Relaxed structures from a DFT study of C on O's site in HfO2 (P42/nmc)

They can include metastable forms and reference structures, such as a clean host or a free molecule. Learned potentials proposed many of the starting structures, and made any amorphous part.

A periodic cell (CHf20O39, charge +2), relaxed in r2SCAN:
60
Lattice="3.5764 7.1528 -5.2019 3.5764 7.1528 5.2019 7.1528 -3.5764 -5.2019" pbc="T T T"
O 9.76 2.668 -7.995
O 8.04 4.463 -7.575
Hf 6.198 4.306 -6.623
Hf 9.84 4.598 -6.537
O 6.335 2.58 -5.551
O 9.638 2.89 -5.413
O 9.823 6.298 -5.397
O 5.595 6.734 -5.398
O 13.546 9.847 -5.401
O 7.644 4.718 -4.997
O 7.938 8.024 -4.997
O 8.096 0.918 -4.86
O 4.603 4.363 -4.944
C 5.051 7.808 -4.877
O 11.684 8.073 -4.907
Hf 4.536 2.522 -4.001
Hf 7.959 2.876 -4.024
Hf 8.013 9.921 -4.037
Hf 11.616 6.265 -3.902
Hf 11.598 9.861 -3.885
Hf 8.035 -0.87 -3.827
Hf 4.379 6.009 -3.763
Hf 8.103 6.368 -3.811
O 2.72 2.562 -3.015
O 6.308 9.618 -2.999
O 6.226 -0.941 -2.858
O 6.278 2.62 -2.905
O 6.234 6.281 -2.872
O 9.8 9.975 -2.936
O 9.727 2.718 -2.836
O 9.858 6.184 -2.815
O 4.534 0.856 -2.409
O 7.97 4.494 -2.415
O 7.941 11.614 -2.353
O 8.083 0.66 -2.258
O 4.426 4.506 -2.272
O 8.15 7.944 -2.313
O 11.62 8.003 -2.312
O 4.444 8.074 -2.252
Hf 2.763 1.167 -1.446
Hf 9.707 4.375 -1.391
Hf 6.295 8.02 -1.389
Hf 6.274 0.904 -1.333
Hf 6.211 4.539 -1.272
Hf 2.614 4.696 -1.209
Hf 9.903 7.829 -1.204
Hf 6.249 11.617 -1.239
O 2.899 2.881 -0.403
O 6.383 9.78 -0.356
O 6.199 2.693 -0.313
O 10.188 6.026 -0.243
O 6.351 6.295 -0.231
O 8.077 4.446 0.199
O 4.478 4.652 0.291
O 8.267 7.889 0.259
O 4.468 8.057 0.331
Hf 7.959 6.176 1.371
Hf 4.433 6.344 1.433
O 6.231 6.207 2.443
O 4.449 8.034 2.96

A periodic cell (CHf20O39, charge -2), relaxed in r2SCAN:
60
Lattice="3.5764 7.1528 -5.2019 3.5764 7.1528 5.2019 7.1528 -3.5764 -5.2019" pbc="T T T"
O 9.906 2.639 -8.101
O 8.037 4.164 -7.277
Hf 6.151 4.412 -6.595
Hf 9.829 4.393 -6.417
O 9.917 2.535 -5.464
O 9.953 6.252 -5.531
O 13.14 9.968 -5.492
O 6.376 2.718 -5.413
O 6.507 6.045 -5.408
O 8.109 0.737 -4.984
O 4.406 4.508 -4.991
O 8.135 7.936 -4.959
O 11.574 8.102 -4.918
O 8.431 4.396 -4.667
Hf 11.683 6.223 -4.074
Hf 8.035 9.791 -4.055
Hf 8.16 2.515 -3.967
Hf 7.934 -1.047 -3.885
Hf 4.516 6.347 -3.924
Hf 4.637 2.815 -3.793
Hf 8.097 6.178 -3.774
Hf 11.623 9.883 -3.825
O 2.715 3.016 -3.144
O 6.265 9.666 -3.103
O 6.131 -0.947 -2.865
O 6.451 2.802 -2.863
O 6.254 6.335 -2.861
O 9.997 6.305 -2.869
O 9.725 9.851 -2.862
O 9.877 2.795 -2.833
O 8.062 0.9 -2.372
O 4.515 1.024 -2.428
O 8.093 7.975 -2.352
O 4.421 8.061 -2.36
O 4.604 4.433 -2.285
O 11.607 8.234 -2.3
O 7.93 11.669 -2.335
O 8.118 4.786 -2.08
Hf 2.722 4.424 -1.455
Hf 10.101 4.564 -1.389
Hf 6.266 8.111 -1.427
Hf 6.271 0.876 -1.289
Hf 9.851 8.087 -1.328
Hf 2.706 0.731 -1.165
Hf 6.355 4.516 -1.167
Hf 6.183 11.784 -1.237
O 3.086 2.675 -0.549
O 5.997 9.891 -0.526
O 6.251 2.649 -0.301
O 9.646 6.329 -0.265
O 6.292 6.407 -0.25
C 0.97 0.883 0.074
O 4.417 7.989 0.188
O 7.981 8.279 0.209
O 4.687 4.506 0.343
O 7.742 4.555 0.565
Hf 8.012 6.469 1.199
Hf 4.525 6.27 1.295
O 6.32 6.183 2.416
O 4.689 8.109 2.647

A periodic cell (CHf20O39, charge +2), relaxed in r2SCAN:
60
Lattice="3.5764 7.1528 -5.2019 3.5764 7.1528 5.2019 7.1528 -3.5764 -5.2019" pbc="T T T"
O 9.703 2.621 -8.032
O 7.992 4.478 -7.674
Hf 6.292 4.31 -6.477
Hf 9.756 4.533 -6.539
O 6.805 6.107 -5.788
O 10.06 2.752 -5.554
O 6.193 2.554 -5.452
O 9.847 6.266 -5.439
O 13.339 9.914 -5.407
O 4.559 4.579 -5.085
O 8.162 4.307 -5.017
O 8.099 8.114 -5.038
O 8.324 0.945 -4.854
O 11.457 8.142 -4.846
Hf 8.037 6.189 -4.028
Hf 11.557 10 -4.002
Hf 4.428 2.707 -3.913
Hf 4.357 6.303 -3.865
Hf 11.624 6.399 -3.866
Hf 8.108 2.68 -3.828
Hf 8.027 9.75 -3.826
Hf 8.049 -0.745 -3.747
O 6.216 6.033 -3.171
O 6.271 2.772 -2.921
O 9.941 2.76 -2.859
O 6.261 -0.933 -2.775
O 2.652 2.536 -2.758
O 9.841 6.13 -2.829
O 9.811 9.75 -2.848
O 6.298 9.922 -2.704
O 4.678 0.958 -2.48
O 4.348 4.42 -2.469
O 8.185 11.691 -2.48
O 8.018 4.475 -2.439
O 7.932 7.936 -2.412
O 8.088 0.957 -2.269
O 4.473 8.005 -2.339
O 11.551 7.9 -2.248
Hf 6.193 4.475 -1.545
Hf 2.942 0.722 -1.45
Hf 9.71 8.006 -1.394
Hf 6.444 11.757 -1.364
Hf 2.606 4.583 -1.341
Hf 6.33 0.969 -1.197
Hf 9.628 4.605 -1.243
Hf 6.162 8.181 -1.144
O 5.911 6.188 -0.513
O 6.286 2.82 -0.282
O 9.828 6.397 -0.154
O 6.243 10.035 -0.166
C 1.215 0.93 0.02
O 2.141 2.099 0.015
O 4.085 4.195 0.181
O 8.012 4.636 0.164
O 7.835 8.043 0.191
O 4.589 8.127 0.458
Hf 4.473 6.114 1.077
Hf 8.122 6.351 1.33
O 6.231 6.564 2.112
O 4.456 8.004 3.788

A periodic cell (CHf20O39, charge +4), relaxed in r2SCAN:
60
Lattice="3.5764 7.1528 -5.2019 3.5764 7.1528 5.2019 7.1528 -3.5764 -5.2019" pbc="T T T"
O 9.701 2.665 -7.97
O 8.012 4.576 -7.67
Hf 9.795 4.586 -6.483
Hf 6.329 4.358 -6.441
O 6.527 6.247 -5.648
O 9.935 2.777 -5.467
O 6.253 2.546 -5.432
O 9.799 6.331 -5.395
O 13.365 9.899 -5.364
O 8.07 4.408 -5.051
O 4.553 4.518 -5.07
O 8.058 8.199 -5.132
O 8.328 0.879 -4.863
O 11.491 8.154 -4.867
Hf 4.465 2.651 -3.978
Hf 7.985 6.273 -4.007
Hf 11.571 10.002 -3.989
Hf 8.09 2.711 -3.901
Hf 11.621 6.394 -3.902
Hf 4.304 6.183 -3.815
Hf 8.141 9.792 -3.812
Hf 8.081 -0.67 -3.582
O 6.168 6.161 -3.073
O 6.274 2.772 -2.895
O 2.659 2.472 -2.777
O 9.901 2.821 -2.827
O 9.871 6.072 -2.801
O 9.878 9.779 -2.791
O 6.296 -0.892 -2.72
O 6.369 9.93 -2.725
O 4.75 0.935 -2.573
O 4.32 4.431 -2.491
O 7.94 4.519 -2.511
O 8.023 7.936 -2.478
O 8.208 11.736 -2.479
O 4.46 8.071 -2.387
O 8.119 0.966 -2.273
O 11.582 7.865 -2.265
Hf 3.06 0.774 -1.594
Hf 6.154 4.475 -1.53
Hf 9.765 7.936 -1.358
Hf 9.531 4.506 -1.348
Hf 2.595 4.64 -1.323
Hf 6.474 11.726 -1.344
Hf 6.35 1.012 -1.18
Hf 6.189 8.111 -1.21
O 5.869 6.182 -0.488
O 6.273 2.836 -0.225
O 6.256 9.969 -0.197
C 1.127 0.904 -0.077
O 9.922 6.249 -0.121
O 2.027 1.842 0.081
O 8.001 4.605 0.101
O 7.913 7.982 0.11
O 4.075 4.215 0.171
O 4.515 8.128 0.381
Hf 4.461 6.13 1.09
Hf 8.188 6.296 1.302
O 6.269 6.594 2.093
O 4.481 7.854 3.842

A periodic cell (CHf20O39, charge -1, atomic moments summing to 0.7 μB), relaxed in r2SCAN:
60
Lattice="3.5764 7.1528 -5.2019 3.5764 7.1528 5.2019 7.1528 -3.5764 -5.2019" pbc="T T T"
O 9.901 2.616 -8.057
O 8.045 4.181 -7.28
Hf 6.146 4.395 -6.608
Hf 9.831 4.407 -6.386
O 9.978 6.285 -5.528
O 9.911 2.544 -5.44
O 6.373 2.719 -5.406
O 6.518 6.028 -5.432
O 13.307 10.047 -5.428
O 8.102 0.748 -4.964
O 4.413 4.507 -4.988
O 8.115 7.933 -4.984
O 11.642 8.16 -4.927
O 8.445 4.407 -4.662
Hf 11.707 6.254 -4.084
Hf 8.157 2.529 -3.958
Hf 8.027 9.766 -4.045
Hf 7.916 -1.005 -3.85
Hf 4.63 2.795 -3.811
Hf 8.098 6.194 -3.796
Hf 4.508 6.282 -3.849
Hf 11.635 9.897 -3.787
O 2.733 3.03 -3.14
O 6.245 9.614 -3.114
O 6.129 -0.918 -2.867
O 9.995 6.303 -2.883
O 6.265 6.356 -2.873
O 9.733 9.852 -2.861
O 6.434 2.77 -2.849
O 9.877 2.805 -2.81
O 8.089 0.9 -2.366
O 4.502 1.019 -2.439
O 8.098 7.991 -2.369
O 4.606 4.465 -2.306
O 4.401 8.056 -2.348
O 11.609 8.213 -2.287
O 7.92 11.653 -2.349
O 8.109 4.766 -2.094
Hf 10.087 4.605 -1.467
Hf 2.723 4.407 -1.422
Hf 6.256 8.118 -1.43
Hf 6.278 0.898 -1.308
Hf 9.845 8.092 -1.326
Hf 2.756 0.671 -1.231
Hf 6.352 4.499 -1.162
Hf 6.205 11.829 -1.203
O 2.951 2.606 -0.527
O 6.014 9.909 -0.534
O 6.219 2.643 -0.293
O 9.652 6.321 -0.271
O 6.266 6.384 -0.258
C 0.969 0.865 0.084
O 4.428 8.004 0.196
O 7.974 8.262 0.195
O 4.604 4.473 0.306
O 7.738 4.538 0.55
Hf 8.004 6.449 1.177
Hf 4.511 6.258 1.264
O 6.31 6.178 2.401
O 4.7 8.124 2.647

A periodic cell (CHf20O39, charge +3, atomic moments summing to 0.8 μB), relaxed in r2SCAN:
60
Lattice="3.5764 7.1528 -5.2019 3.5764 7.1528 5.2019 7.1528 -3.5764 -5.2019" pbc="T T T"
O 9.787 2.707 -7.989
O 8.05 4.609 -7.588
Hf 9.869 4.397 -6.523
Hf 6.279 4.609 -6.459
O 10.009 6.258 -5.865
O 9.74 2.67 -5.424
O 6.291 2.76 -5.425
O 13.572 9.869 -5.39
O 6.016 6.421 -5.342
O 7.993 4.583 -5.02
O 8.13 8.013 -5.006
O 8.002 0.894 -4.906
O 4.453 4.389 -4.855
O 11.624 8.119 -4.889
C 6.769 -1.588 -4.837
Hf 7.989 2.79 -3.977
Hf 4.492 2.592 -3.883
Hf 11.673 6.239 -3.918
Hf 7.98 6.291 -3.86
Hf 8.169 9.771 -3.894
Hf 11.656 9.911 -3.906
Hf 4.434 6.089 -3.757
Hf 8.39 -0.722 -3.661
O 6.303 -1.14 -3.62
O 9.822 5.988 -3.195
O 2.77 2.591 -2.762
O 6.241 2.612 -2.81
O 9.755 2.669 -2.842
O 6.239 6.254 -2.753
O 9.9 9.839 -2.789
O 6.523 9.817 -2.653
O 4.529 8.123 -2.471
O 4.591 0.692 -2.409
O 7.94 4.413 -2.439
O 8.137 7.943 -2.375
O 8.1 0.765 -2.278
O 4.424 4.542 -2.275
O 11.619 7.881 -2.303
O 8.079 11.741 -2.243
Hf 9.765 4.336 -1.496
Hf 2.806 0.882 -1.394
Hf 6.26 4.49 -1.294
Hf 6.301 8.043 -1.274
Hf 9.883 8.214 -1.31
Hf 6.314 0.998 -1.242
Hf 2.618 4.392 -1.19
Hf 6.344 11.611 -1.173
O 9.687 6.246 -0.643
O 6.203 2.741 -0.19
O 6.23 6.226 -0.182
O 6.196 9.813 -0.167
O 2.593 2.542 -0.102
O 7.998 4.445 0.169
O 8.023 8.048 0.207
O 4.32 4.424 0.349
O 4.457 7.979 0.253
Hf 4.389 6.221 1.347
Hf 7.822 6.24 1.252
O 6.197 6.303 2.411
O 4.491 8.035 2.996

A periodic cell (CHf48O95, charge -2), relaxed in r2SCAN:
144
Lattice="0 -7.1528 10.4038 7.1528 -10.7293 0 7.1528 10.7293 0" pbc="T T T"
C 0.897 0.867 0.11
O 8.02 8.172 0.245
O 8.041 -6.421 0.261
O 4.337 -6.232 0.308
O 8.036 -2.773 0.325
O 4.633 -2.747 0.323
O 11.482 -2.741 0.32
O 8.045 0.88 0.32
O 4.61 4.494 0.321
O 8.04 4.538 0.281
O 4.68 0.875 0.35
O 11.332 0.885 0.377
Hf 8.034 2.718 1.248
Hf 8.02 -8.188 1.33
Hf 8.023 -4.597 1.278
Hf 4.443 -4.486 1.334
Hf 11.605 -4.486 1.333
Hf 4.468 -0.925 1.284
Hf 8.034 -0.931 1.272
Hf 11.59 -0.909 1.278
Hf 0.869 -0.805 1.337
Hf 4.468 2.676 1.285
Hf 11.59 2.682 1.276
Hf 8.02 6.356 1.257
O 6.217 -8.09 2.319
O 9.83 -8.096 2.31
O 2.651 -4.487 2.295
O 6.242 -4.537 2.309
O 9.815 -4.537 2.315
O 6.26 -0.957 2.317
O 9.806 -0.97 2.323
O 2.679 -0.945 2.303
O 13.368 -0.932 2.314
O 6.264 2.649 2.306
O 9.802 2.675 2.31
O 6.247 6.229 2.302
O 8.026 4.439 2.838
O 8.027 -9.872 2.931
O 4.45 -6.279 2.899
O 8.028 -6.249 2.915
O 0.87 -2.761 2.9
O 8.029 -2.756 2.913
O 11.606 -2.755 2.919
O 4.454 -2.737 2.911
O 8.04 0.829 2.892
O 4.462 0.852 2.911
O 11.595 0.85 2.919
O 4.455 4.428 2.912
Hf 6.206 -9.837 3.923
Hf 2.635 -6.297 3.86
Hf 6.234 -6.261 3.903
Hf 9.814 -6.256 3.9
Hf 2.656 -2.694 3.903
Hf 6.246 -2.692 3.898
Hf 9.804 -2.698 3.896
Hf 13.389 -2.698 3.912
Hf 2.691 0.902 3.92
Hf 6.257 0.874 3.882
Hf 9.804 0.86 3.896
Hf 6.265 4.443 3.874
O 6.275 -11.632 4.915
O 6.269 -8.049 4.92
O 9.838 -8.041 4.917
O 2.66 -4.504 4.886
O 6.247 -4.482 4.917
O 9.857 -4.485 4.923
O 13.459 -4.498 4.898
O 2.694 -0.899 4.906
O 6.235 -0.912 4.913
O 9.879 -0.924 4.918
O 6.284 2.654 4.9
O 9.825 2.655 4.9
O 8.056 4.441 5.384
O 4.509 -9.837 5.515
O 8.066 -9.831 5.518
O 4.475 -6.275 5.492
O 8.05 -6.257 5.506
O 11.661 -6.269 5.509
O 0.92 -2.674 5.483
O 4.448 -2.702 5.51
O 8.052 -2.691 5.497
O 11.688 -2.709 5.523
O 4.459 0.904 5.511
O 8.063 0.854 5.473
Hf 0.909 -4.509 6.425
Hf 8.057 2.672 6.444
Hf 8.05 -11.626 6.51
Hf 4.495 -8.043 6.53
Hf 8.048 -8.048 6.523
Hf 11.612 -8.042 6.538
Hf 4.481 -4.503 6.514
Hf 8.044 -4.486 6.529
Hf 11.623 -4.506 6.539
Hf 4.463 -0.908 6.499
Hf 8.04 -0.916 6.519
Hf 11.637 -0.914 6.511
O 6.271 -11.596 7.513
O 9.833 -11.596 7.512
O 2.68 -8.087 7.492
O 6.272 -8.019 7.52
O 9.827 -7.991 7.515
O 2.674 -4.402 7.485
O 6.253 -4.388 7.507
O 9.834 -4.396 7.509
O 13.448 -4.444 7.504
O 9.842 -0.851 7.502
O 6.249 -0.84 7.5
O 6.278 2.692 7.5
O 0.933 -6.255 7.869
O 8.046 -13.381 8.078
O 4.5 -9.837 8.111
O 8.053 -9.822 8.114
O 4.486 -6.24 8.085
O 8.038 -6.195 8.103
O 11.609 -6.213 8.112
O 4.477 -2.61 8.109
O 8.044 -2.601 8.094
O 11.625 -2.627 8.11
O 4.445 0.924 8.105
O 8.039 0.919 8.066
Hf 2.681 -9.805 9.047
Hf 6.269 -13.481 9.082
Hf 6.276 -9.908 9.147
Hf 9.825 -9.907 9.146
Hf 2.58 -6.279 9.129
Hf 6.245 -6.281 9.135
Hf 9.841 -6.277 9.137
Hf 13.557 -6.272 9.082
Hf 2.677 -2.741 9.068
Hf 6.258 -2.649 9.127
Hf 9.827 -2.644 9.125
Hf 6.255 0.937 9.074
O 5.971 -15.22 10.081
O 6.327 -11.727 10.114
O 9.787 -11.72 10.123
O 2.982 -8.082 10.063
O 6.35 -8.09 10.096
O 9.737 -8.1 10.095
O 13.094 -8.045 10.066
O 2.976 -4.473 10.062
O 6.343 -4.447 10.087
O 9.734 -4.434 10.086
O 6.295 -0.818 10.105
O 9.797 -0.815 10.109

A periodic cell (CHf48O95), relaxed in r2SCAN:
144
Lattice="0 -7.1528 10.4038 7.1528 -10.7293 0 7.1528 10.7293 0" pbc="T T T"
C 0.894 0.892 0.102
O 8.05 -6.323 0.245
O 8.044 8.108 0.241
O 4.345 -6.211 0.301
O 4.598 -2.732 0.293
O 8.048 -2.704 0.289
O 11.511 -2.727 0.288
O 4.529 0.89 0.299
O 8.045 0.901 0.287
O 11.565 0.898 0.3
O 4.578 4.516 0.295
O 8.044 4.495 0.353
Hf 8.049 -8.089 1.288
Hf 4.457 -4.469 1.321
Hf 8.046 -4.51 1.274
Hf 11.634 -4.469 1.316
Hf 0.889 -0.858 1.291
Hf 4.458 -0.94 1.3
Hf 8.045 -0.918 1.289
Hf 11.631 -0.936 1.298
Hf 4.47 2.724 1.301
Hf 8.048 2.7 1.327
Hf 11.625 2.726 1.306
Hf 8.045 6.314 1.304
O 6.264 -8.013 2.326
O 9.834 -8.02 2.325
O 2.685 -4.48 2.316
O 6.249 -4.464 2.301
O 9.845 -4.462 2.3
O 2.673 -0.929 2.319
O 6.266 -0.898 2.306
O 9.826 -0.893 2.305
O 13.413 -0.919 2.322
O 6.26 2.679 2.323
O 9.832 2.687 2.323
O 6.251 6.246 2.315
O 8.047 -9.827 2.832
O 4.469 -6.268 2.9
O 8.051 -6.155 2.903
O 0.887 -2.773 2.892
O 4.462 -2.673 2.887
O 8.045 -2.694 2.886
O 11.626 -2.669 2.883
O 4.462 0.884 2.879
O 8.047 0.89 2.873
O 11.63 0.9 2.881
O 4.474 4.456 2.893
O 8.046 4.463 3.001
Hf 6.252 -9.808 3.88
Hf 2.699 -6.264 3.941
Hf 6.271 -6.253 3.887
Hf 9.831 -6.254 3.887
Hf 2.666 -2.659 3.893
Hf 6.254 -2.705 3.881
Hf 9.836 -2.706 3.88
Hf 13.416 -2.658 3.897
Hf 2.689 0.923 3.878
Hf 6.259 0.867 3.876
Hf 9.834 0.866 3.879
Hf 6.241 4.467 3.938
O 6.224 -11.584 4.901
O 6.236 -8.028 4.912
O 9.855 -8.03 4.911
O 2.608 -4.451 4.92
O 6.22 -4.48 4.917
O 9.876 -4.48 4.916
O 13.48 -4.452 4.919
O 2.71 -0.856 4.9
O 6.212 -0.928 4.9
O 9.885 -0.929 4.898
O 6.332 2.652 4.915
O 9.761 2.652 4.915
O 8.044 -9.811 5.445
O 8.049 0.797 5.447
O 4.437 -9.81 5.488
O 4.397 -6.26 5.49
O 8.048 -6.256 5.484
O 11.694 -6.262 5.488
O 4.417 -2.702 5.491
O 8.048 -2.701 5.478
O 11.675 -2.703 5.496
O 0.889 -2.59 5.451
O 4.502 0.918 5.485
O 8.046 4.466 5.729
Hf 0.894 -4.367 6.439
Hf 8.046 2.57 6.437
Hf 8.047 -11.55 6.508
Hf 4.463 -8.039 6.528
Hf 8.046 -8.045 6.491
Hf 11.634 -8.041 6.529
Hf 4.459 -4.478 6.527
Hf 8.045 -4.475 6.5
Hf 11.629 -4.479 6.528
Hf 8.042 -0.956 6.522
Hf 4.468 -0.891 6.454
Hf 11.622 -0.89 6.457
O 6.242 -11.615 7.498
O 9.851 -11.605 7.498
O 6.277 -8.125 7.498
O 9.816 -8.124 7.497
O 2.637 -7.901 7.532
O 2.635 -4.632 7.533
O 13.456 -4.621 7.535
O 6.277 -4.395 7.506
O 9.813 -4.398 7.506
O 6.237 -0.91 7.502
O 9.85 -0.904 7.502
O 6.304 2.84 7.53
O 8.05 -13.444 8.028
O 8.043 0.919 8.029
O 8.046 -9.897 8.084
O 4.441 -9.8 8.081
O 4.611 -6.261 8.057
O 8.045 -6.261 8.06
O 11.483 -6.258 8.057
O 4.436 -2.729 8.085
O 11.648 -2.726 8.089
O 8.044 -2.616 8.125
O 4.504 0.939 8.08
O 0.894 -6.26 8.986
Hf 6.279 -13.418 9.082
Hf 6.247 -9.851 9.1
Hf 2.664 -9.833 9.083
Hf 9.846 -9.848 9.095
Hf 9.77 -6.253 9.148
Hf 2.664 -2.689 9.091
Hf 6.237 -2.67 9.111
Hf 9.851 -2.669 9.115
Hf 6.272 0.898 9.091
Hf 2.909 -6.26 9.196
Hf 6.321 -6.256 9.15
Hf 13.185 -6.255 9.196
O 6.045 -15.131 10.122
O 6.31 -11.671 10.096
O 9.788 -11.667 10.095
O 2.899 -8.117 10.116
O 6.305 -8.054 10.1
O 9.795 -8.053 10.1
O 13.196 -8.11 10.117
O 6.29 -4.461 10.113
O 9.793 -4.461 10.113
O 2.897 -4.408 10.119
O 6.293 -0.849 10.105
O 9.793 -0.846 10.107

A periodic cell (CHf48O95, charge +2), relaxed in r2SCAN:
144
Lattice="0 -7.1528 10.4038 7.1528 -10.7293 0 7.1528 10.7293 0" pbc="T T T"
O 7.992 -2.665 0.234
O 11.463 0.841 0.209
O 4.401 0.905 0.226
O 4.493 -6.223 0.272
O 7.905 -6.162 0.27
O 11.568 -2.657 0.264
O 4.242 -2.515 0.26
O 8.023 0.932 0.265
O 4.387 4.451 0.274
O 8.027 4.483 0.265
O 8.096 7.972 0.296
C 6.85 -8.963 0.472
Hf 4.489 -4.351 1.188
Hf 8.102 -0.869 1.247
Hf 4.577 2.681 1.246
Hf 11.48 2.696 1.225
Hf 11.663 -4.463 1.298
Hf 8.054 -4.378 1.294
Hf 11.646 -0.885 1.282
Hf 8.038 2.702 1.279
Hf 8.123 6.21 1.316
Hf 8.321 -7.785 1.426
Hf 0.925 -1.021 1.355
Hf 4.548 -0.817 1.351
O 6.312 -8.475 1.794
O 2.769 -4.55 2.3
O 6.249 -4.55 2.29
O 9.822 -4.568 2.276
O 6.326 -0.955 2.285
O 2.748 -0.931 2.301
O 9.852 -0.927 2.289
O 13.41 -0.888 2.323
O 6.285 2.697 2.329
O 9.779 2.67 2.317
O 6.335 6.357 2.278
O 10.071 -7.991 2.411
O 8.175 -9.825 2.724
O 4.526 -2.705 2.85
O 11.618 0.907 2.849
O 4.572 -6.547 2.868
O 8.047 -6.362 2.926
O 8.075 -2.743 2.857
O 11.624 -2.725 2.866
O 0.954 -2.604 2.864
O 4.55 0.828 2.863
O 8.062 0.872 2.877
O 8.088 4.504 2.898
O 4.579 4.621 2.877
Hf 6.33 -9.878 3.781
Hf 2.783 -6.254 3.865
Hf 9.951 -6.188 3.885
Hf 2.757 -2.653 3.913
Hf 13.427 -2.684 3.866
Hf 6.299 -2.599 3.882
Hf 9.856 -2.625 3.9
Hf 2.743 0.922 3.882
Hf 9.866 0.938 3.888
Hf 6.315 0.952 3.924
Hf 6.325 4.51 3.921
Hf 6.269 -6.125 3.953
O 6.347 -8.05 4.648
O 6.308 -11.62 4.876
O 9.79 -7.996 4.908
O 2.783 -4.479 4.88
O 6.23 -4.358 4.931
O 9.812 -4.422 4.904
O 13.425 -4.439 4.896
O 2.69 -0.861 4.894
O 6.256 -0.84 4.905
O 9.833 -0.844 4.898
O 6.252 2.728 4.929
O 9.88 2.711 4.927
O 4.5 -9.821 5.447
O 8.056 -9.837 5.381
O 11.568 -6.222 5.44
O 4.559 -6.244 5.451
O 7.953 -6.186 5.487
O 0.939 -2.697 5.468
O 4.433 -2.622 5.47
O 8.046 -2.618 5.463
O 11.607 -2.639 5.453
O 4.431 0.939 5.457
O 8.031 0.952 5.495
O 8.041 4.491 5.534
Hf 8.009 -11.603 6.433
Hf 8.035 -8.026 6.375
Hf 4.415 -8.05 6.455
Hf 11.533 -7.998 6.477
Hf 0.816 -4.445 6.532
Hf 4.447 -4.422 6.467
Hf 8.021 -4.403 6.491
Hf 11.566 -4.42 6.474
Hf 11.574 -0.855 6.484
Hf 4.419 -0.838 6.484
Hf 8.015 -0.847 6.503
Hf 7.989 2.716 6.545
O 6.246 -8.091 7.389
O 13.328 -4.527 7.445
O 6.225 -11.656 7.484
O 9.789 -11.692 7.491
O 9.759 -8.117 7.474
O 2.665 -8 7.541
O 2.657 -4.515 7.51
O 6.243 -4.434 7.512
O 9.796 -4.43 7.517
O 6.215 -0.905 7.503
O 9.801 -0.889 7.497
O 6.183 2.683 7.517
O 8.007 -9.901 8.01
O 4.496 -6.253 8.023
O 11.489 -6.324 8.007
O 7.99 -13.473 8.087
O 4.407 -9.805 8.064
O 8.018 -6.257 8.055
O 4.423 -2.722 8.075
O 11.593 -2.673 8.056
O 8.013 -2.648 8.074
O 4.417 0.858 8.061
O 7.994 0.915 8.094
O 0.832 -6.254 8.2
Hf 6.238 -9.747 8.983
Hf 13.268 -6.384 9.028
Hf 2.722 -6.186 8.988
Hf 6.264 -6.222 9.046
Hf 6.208 -13.288 9.085
Hf 9.773 -9.831 9.06
Hf 2.609 -9.731 9.148
Hf 9.78 -6.245 9.096
Hf 6.217 -2.667 9.056
Hf 2.639 -2.649 9.073
Hf 9.812 -2.634 9.058
Hf 6.186 0.86 9.09
O 6.122 -15.227 9.94
O 9.781 -11.614 10.086
O 6.09 -11.486 10.064
O 9.7 -8.057 10.064
O 13.454 -8.119 10.142
O 6.223 -8.01 10.056
O 2.255 -7.827 10.118
O 6.229 -4.458 10.112
O 9.832 -4.428 10.12
O 6.157 -0.91 10.104
O 9.866 -0.871 10.083
O 2.524 -4.488 10.168
